Relaxed structures: MnNiSeTe

Films of MnNiSeTe with (11-20) faces were cut to different thicknesses. Each has the bulk's composition, and bare surfaces. The in-plane lattice was held at the bulk's, and all atoms relaxed.

The (11-20) surface of MnNiSeTe (P3m1), 3.9 Å film, spin-polarized, relaxed in PBE (VASP) (doubtful):
8
Lattice="5.7382 0 0 0 6.7448 0 0 0 14.9468" pbc="T T F"
Te 4.396 1.686 6.085
Se 1.349 5.059 6.395
Ni 0.035 0 7.473
Mn 2.828 0 7.473
Ni 0.035 3.372 7.473
Mn 2.828 3.372 7.473
Se 1.349 1.686 8.551
Te 4.396 5.059 8.862

The (11-20) surface of MnNiSeTe (P3m1), 5.8 Å film, spin-polarized, relaxed in PBE (VASP):
12
Lattice="5.7382 0 0 0 6.7448 0 0 0 16.8937" pbc="T T F"
Te 4.605 1.695 5.936
Se 1.623 4.869 6.041
Mn 3.112 3.388 7.104
Ni 0.271 3.338 7.194
Ni 4.393 1.49 8.447
Se 1.795 1.802 8.447
Mn 1.602 5.341 8.447
Te 4.549 5.257 8.447
Ni 0.271 3.338 9.7
Mn 3.112 3.388 9.79
Se 1.623 4.869 10.853
Te 4.605 1.695 10.958

The (11-20) surface of MnNiSeTe (P3m1), 7.8 Å film, spin-polarized, relaxed in PBE (VASP) (doubtful):
16
Lattice="5.7382 0 0 0 6.7448 0 0 0 18.8405" pbc="T T F"
Te 4.408 1.614 5.616
Se 1.671 4.648 5.891
Ni 0.144 3.243 7.003
Mn 2.748 6.572 7.013
Mn 3.057 3.193 7.183
Ni 4.834 1.016 8.011
Se 1.447 1.601 8.165
Te 4.644 5.092 8.352
Te 4.644 1.72 10.488
Se 1.447 4.974 10.676
Ni 4.834 4.389 10.83
Mn 3.057 6.565 11.657
Mn 2.748 3.2 11.828
Ni 0.144 6.615 11.837
Se 1.671 1.275 12.95
Te 4.408 4.987 13.225
